Computed properties of ScB6N7 (Fmm2)

ScB6N7 was derived from AlB6N7 (Fmm2; itself made from BN by substitution) by replacing Al by Sc.

Structure relaxed by r2SCAN+D3(BJ) in the program VASP. Relaxed separately: PBE+D3(BJ) (VASP) and the machine-learned potential PET-OMat-S+D3(BJ).

Computing times, on virtual CPUs of a shared server
Method | k-points | One run
r2SCAN+D3(BJ) (VASP) | 7×7×7 | 5.5 min on 2 CPUs
PBE+D3(BJ) (VASP) | 7×7×7 | 3.2 min on 1 CPU
r2SCAN+rVV10 (VASP) | 7×7×7 | 7.9 min on 2 CPUs
PET-OMat-S+D3(BJ) | n/a | under 1 s on 1 CPU
One run is the wall time to compute the 14-atom cell from scratch, at fixed geometry with those k-points, plus any analysis of its bands, orbitals and charges, which differs between methods.

A machine-learned potential finds that this structure, once disturbed, distorts and gains at least 207 meV per atom.

Property | r2SCAN+D3(BJ) | PBE+D3(BJ) | PET-OMat-S+D3(BJ)
Band gap (eV) | 2.09 | 1.74 | n/a
Formation energy (eV/atom) | −1.210 | −1.076 | −1.133
Volume per atom (Å³) | 9.26 | 9.29 | 9.16
Harmonic-mean electron mass (m_e) | 0.699 | 0.718 | n/a
Harmonic-mean hole mass (m_e) | 1.05 | 1.08 | n/a

In r2SCAN+D3(BJ) the gap is indirect; the valence edge is mainly N p; the conduction edge is mainly Sc d. The tight-binding model GFN1-xTB has no result, as it failed a test of convergence.

At 0 K, PET-OMat-S+D3(BJ) finds it unstable, with imaginary vibration at the zone centre (down to 272i cm⁻¹).

The crystal is orthorhombic (Fmm2). Its primitive cell in extended XYZ format, in Å:
14
Lattice="3.0633 0 2.2327 3.0633 0 -2.2327 0 9.4745 2.2327" pbc="T T T"
B 3.063 4.06 1.244
B 3.063 2.936 -0.991
B 3.063 1.55 1.316
B 3.063 7.925 3.549
B 3.063 6.539 1.242
B 3.063 5.415 3.477
N 3.063 4.173 2.724
N 3.063 2.792 0.481
N 3.063 1.779 -1.78
N 3.063 0 0.98
N 3.063 7.696 0.452
N 3.063 6.683 2.714
N 3.063 5.301 0.491
Sc 3.063 0 -1.015